Relaxed structures: In3Ga2As3Sb2

One point defect at a time was put into In3Ga2As3Sb2: Ga vacancy; In vacancy (next to 4 As). The perfect cell has 30 atoms. Its lattice was held, and the atoms relaxed.

In3Ga2As3Sb2 (I-4m2), relaxed in r2SCAN+D4:
{"group": "I-4m2", "cell": {"a": 4.308, "c": 30.534}, "sites": [["As", "2a", 0, 0, 0], ["As", "4e", 0, 0, 0.2002], ["Ga", "4f", 0, 0.5, 0.0435], ["In", "2c", 0, 0.5, 0.25], ["In", "4f", 0, 0.5, 0.6503], ["Sb", "4e", 0, 0, 0.407]]}

A neutral Ga vacancy in In3Ga2As3Sb2 (I-4m2), 30-atom cell, relaxed in r2SCAN:
29
Lattice="4.3231 4.3231 0 8.6461 -4.3231 0 -2.1615 -2.1615 -15.3376" pbc="T T T"
As 6.443 -2.164 -15.185
As 2.203 2.164 -15.185
Ga 4.282 -2.235 -13.986
Ga 0.041 -2.088 -13.986
Sb 4.324 -4.638 -12.752
Sb 8.645 -4.008 -12.752
Sb 4.323 0 -12.477
In 6.485 -4.323 -10.864
In 2.045 0.02 -10.784
In 6.601 -0.02 -10.784
As 2.162 -2.162 -9.254
As 6.477 -2.186 -9.244
As 10.815 -2.137 -9.244
In 8.646 -2.162 -7.7
In 4.316 -2.149 -7.691
In 4.331 2.149 -7.691
As 0.008 -0.001 -6.136
As 4.323 0 -6.121
As 8.638 0.001 -6.136
In 2.161 0.023 -4.576
In 6.485 -0.023 -4.576
In 10.808 0 -4.597
Sb 6.495 -2.179 -2.768
Sb 10.798 -2.144 -2.768
Sb 6.485 2.162 -2.811
Ga 4.312 -2.222 -1.246
Ga 8.646 -2.162 -1.172
Ga 4.335 2.222 -1.246
As 4.323 0 0

A neutral Ga vacancy in In3Ga2As3Sb2 (I-4m2), 30-atom cell, relaxed in PBEsol:
29
Lattice="4.3104 4.3104 0 8.6203 -4.31 0 -2.1552 -2.1552 -15.2512" pbc="T T T"
As 2.155 -2.155 -15.248
As 6.484 -2.159 -15.032
As 10.757 -2.15 -15.032
Ga 4.276 -2.247 -13.901
Ga 0.034 -2.063 -13.901
Sb 4.311 -4.722 -12.742
Sb 8.62 -3.898 -12.742
Sb 4.31 0 -12.408
In 6.465 -4.31 -10.845
In 2.016 0.031 -10.746
In 6.604 -0.031 -10.746
As 2.155 -2.155 -9.232
As 6.455 -2.189 -9.21
As 10.786 -2.121 -9.21
In 8.62 -2.155 -7.667
In 4.298 -2.141 -7.659
In 4.322 2.141 -7.659
As 0.009 -0.003 -6.101
As 4.31 0 -6.086
As 8.611 0.003 -6.101
In 10.776 0 -4.561
In 2.155 0.021 -4.544
In 6.465 -0.021 -4.544
Sb 6.465 2.155 -2.775
Sb 6.483 -2.168 -2.733
Sb 10.758 -2.142 -2.733
Ga 4.301 -2.232 -1.216
Ga 4.319 2.232 -1.216
Ga 8.62 -2.155 -1.127

A neutral Ga vacancy in In3Ga2As3Sb2 (I-4m2), 30-atom cell, relaxed in r2SCAN+D4:
29
Lattice="4.3075 4.3075 0 8.615 -4.3075 0 -2.1538 -2.1538 -15.2672" pbc="T T T"
As 2.154 -2.154 -15.266
As 6.434 -2.154 -15.099
As 2.181 2.154 -15.099
Ga 4.268 -2.229 -13.919
Ga 0.04 -2.079 -13.919
Sb 4.307 -4.644 -12.715
Sb 8.615 -3.971 -12.715
Sb 4.308 0 -12.417
In 6.461 -4.308 -10.829
In 2.029 0.023 -10.742
In 6.586 -0.023 -10.742
As 2.154 -2.154 -9.22
As 6.453 -2.181 -9.208
As 10.778 -2.126 -9.208
In 8.615 -2.154 -7.668
In 4.299 -2.141 -7.659
In 4.316 2.141 -7.659
As 0.009 -0.002 -6.107
As 4.308 0 -6.091
As 8.606 0.002 -6.107
In 2.153 0.022 -4.551
In 6.462 -0.022 -4.551
In 10.769 0 -4.573
Sb 6.461 2.154 -2.79
Sb 6.474 -2.17 -2.748
Sb 10.756 -2.137 -2.748
Ga 4.298 -2.216 -1.233
Ga 8.615 -2.154 -1.153
Ga 4.317 2.216 -1.233

A neutral In vacancy (next to 4 As) in In3Ga2As3Sb2 (I-4m2), 30-atom cell, relaxed in r2SCAN:
{"group": "F222", "cell": {"a": 6.114, "b": 18.341, "c": 30.675}, "sites": [["As", "4c", 0.25, 0.25, 0.25], ["As", "8h", 0.25, 0.25, 0.0499], ["As", "8i", 0.25, 0.0836, 0.75], ["As", "16k", 0.2289, 0.0754, 0.5441], ["Ga", "8g", 0, 0, 0.2946], ["Ga", "16k", 0.0006, 0.1667, 0.2058], ["In", "8f", 0, 0.1621, 0], ["In", "8g", 0, 0, 0.0933], ["In", "16k", 0.0105, 0.163, 0.5954], ["Sb", "8h", 0.25, 0.25, 0.6559], ["Sb", "16k", 0.2481, 0.0833, 0.1555]]}

A neutral In vacancy (next to 4 As) in In3Ga2As3Sb2 (I-4m2), 30-atom cell, relaxed in PBEsol:
{"group": "F222", "cell": {"a": 6.096, "b": 18.286, "c": 30.502}, "sites": [["As", "4c", 0.25, 0.25, 0.25], ["As", "8h", 0.25, 0.25, 0.0494], ["As", "8i", 0.25, 0.0838, 0.75], ["As", "16k", 0.2169, 0.0712, 0.5406], ["Ga", "8g", 0, 0, 0.295], ["Ga", "16k", 0.0007, 0.1668, 0.2053], ["In", "8f", 0, 0.1609, 0], ["In", "8g", 0, 0, 0.0905], ["In", "16k", 0.0139, 0.1615, 0.5937], ["Sb", "8h", 0.25, 0.25, 0.6548], ["Sb", "16k", 0.2458, 0.0826, 0.1545]]}

A neutral In vacancy (next to 4 As) in In3Ga2As3Sb2 (I-4m2), 30-atom cell, relaxed in r2SCAN+D4:
{"group": "F222", "cell": {"a": 6.092, "b": 18.275, "c": 30.534}, "sites": [["As", "4d", 0.25, 0.25, 0.75], ["As", "8h", 0.25, 0.25, 0.5498], ["As", "8i", 0.25, 0.0836, 0.25], ["As", "16k", 0.2257, 0.0742, 0.0432], ["Ga", "8g", 0, 0, 0.2054], ["Ga", "16k", 0.0006, 0.1667, 0.7057], ["In", "8f", 0, 0.1618, 0.5], ["In", "8g", 0, 0, 0.4074], ["In", "16k", 0.0114, 0.1626, 0.095], ["Sb", "8h", 0.25, 0.25, 0.1557], ["Sb", "16k", 0.2475, 0.0831, 0.6554]]}
